Relaxed structures: SnGe2Si3N8

One point defect at a time was put into SnGe2Si3N8: Si-on-Ge antisite (site 1 of 2); Sn interstitial. The perfect cell has 42 atoms. Its lattice was held, and the atoms relaxed.

A neutral Si-on-Ge antisite (site 1 of 2) in SnGe2Si3N8 (Pm), 42-atom cell, relaxed in PBE:
42
Lattice="3.8803 0 6.9108 -8.0694 0 0 0 -9.2034 0" pbc="T T T"
N -5.598 -7.669 0.196
N -5.629 -4.603 0.26
N -5.629 -1.533 0.26
Si -5.583 -9.194 1.162
Si -5.583 -6.145 1.162
Si -5.589 -3.068 1.172
Ge -2.364 -9.199 1.56
Ge -2.364 -6.14 1.56
Ge -2.364 -3.068 1.569
N -1.389 -7.669 2.022
N -1.393 -4.606 2.037
N -1.393 -1.53 2.037
N -4.14 -9.199 2.163
N -4.14 -6.14 2.163
N -4.142 -3.068 2.158
N 1.066 -9.188 2.29
N 1.066 -6.151 2.29
N 1.064 -3.068 2.291
Si 0.197 -7.669 2.82
Si 0.221 -4.61 2.778
Si 0.221 -1.525 2.778
Sn -4.401 -9.195 4.164
Sn -4.401 -6.144 4.164
Sn -4.415 -3.068 4.152
N 0.025 -4.611 4.526
N 0.025 -1.525 4.526
N -0.093 -7.669 4.576
N -2.467 -3.068 4.706
N -2.471 -9.125 4.793
N -2.471 -6.214 4.793
N 2.673 -7.669 4.898
N 2.798 -4.605 5.028
N 2.798 -1.531 5.028
Si -1.698 -7.669 5.314
Ge -1.679 -4.624 5.289
Ge -1.679 -1.512 5.289
Si 1.199 -7.669 5.739
Si 1.256 -4.603 5.745
Si 1.256 -1.532 5.745
N 1.15 -6.134 6.639
N 1.151 -3.068 6.641
N 1.15 -0.001 6.639

A neutral Sn interstitial in SnGe2Si3N8 (Pm), 42-atom cell, relaxed in PBE:
43
Lattice="3.8803 0 6.9108 -8.0694 0 0 0 -9.2034 0" pbc="T T T"
N -5.6 -4.683 0.092
N -5.661 -7.701 0.166
N -5.589 -1.573 0.171
Si -5.465 -3.16 0.969
Si -5.571 -6.184 1.06
Si -5.534 -0.012 1.114
Ge -2.373 -6.15 1.511
Ge -2.392 -9.181 1.577
Ge -2.376 -3.104 1.604
N -1.362 -7.664 1.947
N -1.383 -4.632 2.028
N -4.118 -3.369 1.999
N -4.151 -6.215 2.06
N -1.39 -1.557 2.068
N -4.144 -9.185 2.16
N 1.097 -6.147 2.213
N 1.072 -0.007 2.195
N 1.173 -3.112 2.262
Si 0.233 -7.678 2.707
Si 0.245 -4.646 2.716
Si 0.273 -1.517 2.747
Sn -5.024 -2.714 3.685
Sn -4.49 -6.068 4.041
Sn -4.442 -0.146 4.234
N 0 -4.584 4.442
N 0.009 -7.634 4.451
N 0.164 -1.543 4.503
N -2.542 -6.157 4.603
N -2.428 -0.027 4.582
N -2.653 -3.045 4.711
N -5.326 -7.668 4.882
N 2.727 -4.421 4.859
Ge -1.735 -4.606 5.1
Ge -1.704 -7.68 5.195
Ge -1.623 -1.562 5.157
Si 1.237 -7.638 5.68
Si 1.199 -4.567 5.686
N 2.988 -1.367 5.821
Si 1.289 -1.447 5.88
Sn -4.174 -3.128 6.538
N 1.199 -6.091 6.566
N 1.112 -3.073 6.641
N 0.968 -9.093 6.66
